Computed properties of SrCdSSe (R3m)

SrCdSSe was modelled from SrCaSSe (R3m) by replacing Ca by Cd.

Structure relaxed by r2SCAN in our DFT code. Also run on that structure: the hybrid HSE06 (our DFT code) and RPA@r2SCAN (VASP). Relaxed separately: PBEsol (our DFT code).

Computing times, on virtual CPUs of a shared AMD EPYC server
Method | k-points | One run
r2SCAN (our DFT code) | 7×7×7 | 32 s on 1 CPU
PBEsol (our DFT code) | 7×7×7 | 20 s on 1 CPU
TM (VASP) | 7×7×7 | not given
r2SCAN+D3(BJ)-ATM (our DFT code) | 7×7×7 | 18 s on 1 CPU
sX-LDA (VASP) | 4×4×4 | not given
HSE06 (our DFT code) | 4×4×4 | 31 s on 1 CPU
RPA@r2SCAN (VASP) | n/a | not given
One run is the wall time to compute the 4-atom cell from scratch, at fixed geometry with those k-points, plus any analysis of its bands, orbitals and charges, which differs between methods. The RPA's time for a cell covers about twenty starts of its program, on the primitive cell and several k-meshes, which count as one run.

The formation energy's elemental references include the S8 molecule. The RPA's numerical error is about 5 meV per atom in a crystal with a clear gap and 15 in one without, or at times three times that, so it doesn't resolve smaller differences.

The crystal is trigonal (R3m). Its primitive cell in fractional coordinates:
a, b, c = 4.18, 4.18, 7.075 Å; α, β, γ = 107.18°, 107.18°, 60°
S 0.2463 0.2463 0.7389
Cd 0.5048 0.5048 0.5143
Se 0.7626 0.7626 0.2877
Sr 0.9989 0.9989 0.9966

Sr has 3 S at 2.96 and 3 Se at 3.09 Å; Cd has 3 S at 2.84 and 3 Se at 2.84 Å.

Band gap (eV): r2SCAN gives 2.25, HSE06 gives 2.59, PBEsol gives 1.66
Formation energy (eV/atom): r2SCAN gives −1.523, PBEsol gives −1.290, RPA@r2SCAN gives −1.536
Volume per atom (Å³): r2SCAN gives 25.15, PBEsol gives 24.31
Mean static permittivity: r2SCAN gives 18.1, PBEsol gives 18.8
Bulk modulus (GPa): PBEsol gives 60
Harmonic-mean electron mass (m_e): r2SCAN gives 0.190, PBEsol gives 0.156
Mean electronic permittivity: r2SCAN gives 5.99, PBEsol gives 7.01
Shear modulus (GPa): PBEsol gives 22

In r2SCAN the gap is indirect; the valence edge is mainly Se p.

At 0 K, r2SCAN finds no imaginary vibration at the zone centre.